Relaxed structures: Zr4Ru5Ga

One point defect at a time was put into Zr4Ru5Ga: Zr vacancy (14-fold site); Ru vacancy (site 3 of 3). The perfect cell has 40 atoms. Its lattice was held, and the atoms relaxed.

A neutral Zr vacancy (14-fold site) in Zr4Ru5Ga (P4/mmm), 40-atom cell, relaxed in r2SCAN:
{"group": "I4mm", "cell": {"a": 6.472, "c": 31.695}, "sites": [["Ga", "2a", 0, 0, 0.2459], ["Ga", "2a", 0, 0, 0.748], ["Ga", "4b", 0, 0.5, 0.249], ["Ru", "8c", 0.2474, 0.2474, 0.6023], ["Ru", "8c", 0.2489, 0.2489, 0.2051], ["Ru", "8c", 0.2489, 0.2489, 0.0001], ["Ru", "8c", 0.2499, 0.2499, 0.8972], ["Ru", "8c", 0.2499, 0.2499, 0.2945], ["Zr", "2a", 0, 0, 0.0575], ["Zr", "2a", 0, 0, 0.3431], ["Zr", "2a", 0, 0, 0.4486], ["Zr", "2a", 0, 0, 0.5536], ["Zr", "2a", 0, 0, 0.6562], ["Zr", "2a", 0, 0, 0.8437], ["Zr", "2a", 0, 0, 0.9497], ["Zr", "4b", 0, 0.5, 0.053], ["Zr", "4b", 0, 0.5, 0.1562], ["Zr", "4b", 0, 0.5, 0.3437], ["Zr", "4b", 0, 0.5, 0.4485]]}

A neutral Zr vacancy (14-fold site) in Zr4Ru5Ga (P4/mmm), 40-atom cell, relaxed in PBEsol:
{"group": "I4mm", "cell": {"a": 6.421, "c": 31.443}, "sites": [["Ga", "2a", 0, 0, 0.2463], ["Ga", "2a", 0, 0, 0.7479], ["Ga", "4b", 0, 0.5, 0.2489], ["Ru", "8c", 0.2479, 0.2479, 0.6025], ["Ru", "8c", 0.248, 0.248, 0.2047], ["Ru", "8c", 0.249, 0.249, 0.0002], ["Ru", "8c", 0.2499, 0.2499, 0.8972], ["Ru", "8c", 0.25, 0.25, 0.2946], ["Zr", "2a", 0, 0, 0.0574], ["Zr", "2a", 0, 0, 0.3432], ["Zr", "2a", 0, 0, 0.4486], ["Zr", "2a", 0, 0, 0.5536], ["Zr", "2a", 0, 0, 0.6562], ["Zr", "2a", 0, 0, 0.8438], ["Zr", "2a", 0, 0, 0.9497], ["Zr", "4b", 0, 0.5, 0.053], ["Zr", "4b", 0, 0.5, 0.1561], ["Zr", "4b", 0, 0.5, 0.3437], ["Zr", "4b", 0, 0.5, 0.4486]]}

A neutral Ru vacancy (site 3 of 3) in Zr4Ru5Ga (P4/mmm), 40-atom cell, relaxed in r2SCAN:
{"group": "I4mm", "cell": {"a": 6.472, "c": 31.695}, "sites": [["Ga", "8c", 0.2453, 0.2453, 0.0003], ["Ru", "2a", 0, 0, 0.0456], ["Ru", "2a", 0, 0, 0.1468], ["Ru", "2a", 0, 0, 0.2499], ["Ru", "2a", 0, 0, 0.3533], ["Ru", "2a", 0, 0, 0.5414], ["Ru", "2a", 0, 0, 0.6469], ["Ru", "2a", 0, 0, 0.7504], ["Ru", "2a", 0, 0, 0.8547], ["Ru", "2a", 0, 0, 0.9553], ["Ru", "4b", 0, 0.5, 0.044], ["Ru", "4b", 0, 0.5, 0.1469], ["Ru", "4b", 0, 0.5, 0.2501], ["Ru", "4b", 0, 0.5, 0.3532], ["Ru", "4b", 0, 0.5, 0.455], ["Zr", "8c", 0.2476, 0.2476, 0.4064], ["Zr", "8c", 0.2497, 0.2497, 0.5938], ["Zr", "8c", 0.2498, 0.2498, 0.198], ["Zr", "8c", 0.2499, 0.2499, 0.3021]]}

A neutral Ru vacancy (site 3 of 3) in Zr4Ru5Ga (P4/mmm), 40-atom cell, relaxed in PBEsol:
{"group": "I4mm", "cell": {"a": 6.421, "c": 31.443}, "sites": [["Ga", "8c", 0.2477, 0.2477, 0.0001], ["Ru", "2a", 0, 0, 0.0455], ["Ru", "2a", 0, 0, 0.1468], ["Ru", "2a", 0, 0, 0.2499], ["Ru", "2a", 0, 0, 0.3533], ["Ru", "2a", 0, 0, 0.542], ["Ru", "2a", 0, 0, 0.6468], ["Ru", "2a", 0, 0, 0.7504], ["Ru", "2a", 0, 0, 0.8548], ["Ru", "2a", 0, 0, 0.9554], ["Ru", "4b", 0, 0.5, 0.0441], ["Ru", "4b", 0, 0.5, 0.1468], ["Ru", "4b", 0, 0.5, 0.2501], ["Ru", "4b", 0, 0.5, 0.3533], ["Ru", "4b", 0, 0.5, 0.4549], ["Zr", "8c", 0.2476, 0.2476, 0.4062], ["Zr", "8c", 0.2499, 0.2499, 0.1981], ["Zr", "8c", 0.2499, 0.2499, 0.302], ["Zr", "8c", 0.2499, 0.2499, 0.5941]]}
